Hexagonal RbAcS2 from first principles

This crystal was derived from CsAcTe2 (P63/mmc) by replacing Cs by Rb, then replacing Te by S.

Method
Our DFT code relaxed the cell in r2SCAN, with our DFT code's soft PAW datasets, plane waves to 590 eV, Gaussian smearing of 0.02 eV. A copy was also relaxed with the hybrid HSE06 (our DFT code) and PBEsol (our DFT code).

Computing times, on virtual CPUs of a shared AMD EPYC server
Method | k-points | One run
r2SCAN (our DFT code) | 6×6×2 | 40 s on 1 CPU
PBEsol (our DFT code) | 6×6×2 | 23 s on 1 CPU
r2SCAN+D4 (our DFT code) | 6×6×2 | 52 s on 1 CPU
DD-r2SCANH (VASP) | 4×4×1 | not given
HSE06 (our DFT code) | 4×4×1 | 66 s on 1 CPU
One run is the wall time to compute the 8-atom cell from scratch, at fixed geometry with those k-points, plus any analysis of its bands, orbitals and charges, which differs between methods. One run of DD-r2SCANH (VASP) leaves out the run for its permittivity. Semilocal runs correct the energies, forces and stresses of HSE06 (our DFT code) for a coarse k-mesh, and a single run's time leaves them out.

Spin-orbit coupling is left out of the properties listed below, though the crystal holds Ac. The formation energy's elemental references include the S8 molecule. The HSE06 k-mesh is coarse, which can put its gap about 0.05 eV off.

Structure
data_RbAcS2
_symmetry_space_group_name_H-M 'P63/mmc'
_symmetry_Int_Tables_number 194
_cell_length_a 4.445
_cell_length_b 4.445
_cell_length_c 15.493
_cell_angle_alpha 90
_cell_angle_beta 90
_cell_angle_gamma 120
loop_
_atom_site_label
_atom_site_fract_x
_atom_site_fract_y
_atom_site_fract_z
S1 0.6667 0.3333 0.1023
Rb1 0.3333 0.6667 0.25
Ac1 0 0 0

Rb has 6 S at 3.44 Å; Ac has 6 S at 3.02 Å.

Stability
At 0 K, r2SCAN finds no imaginary vibration at the zone centre.

Properties
Property | Method and value
Band gap (eV) | r2SCAN gives 3.24, HSE06 gives 3.79, PBEsol gives 2.73
Formation energy (eV/atom) | r2SCAN gives −2.195, HSE06 gives −2.073, PBEsol gives −1.898
Volume per atom (Å³) | r2SCAN gives 33.14, HSE06 gives 33.04, PBEsol gives 31.88
Mean static permittivity | r2SCAN gives 10.8, PBEsol gives 11.6
Bulk modulus (GPa) | HSE06 gives 35, PBEsol gives 36
Harmonic-mean electron mass (m_e) | r2SCAN gives 0.645, HSE06 gives 0.625, PBEsol gives 0.626

In r2SCAN the gap is indirect; the valence edge is mainly S p; the conduction edge is mainly Ac d.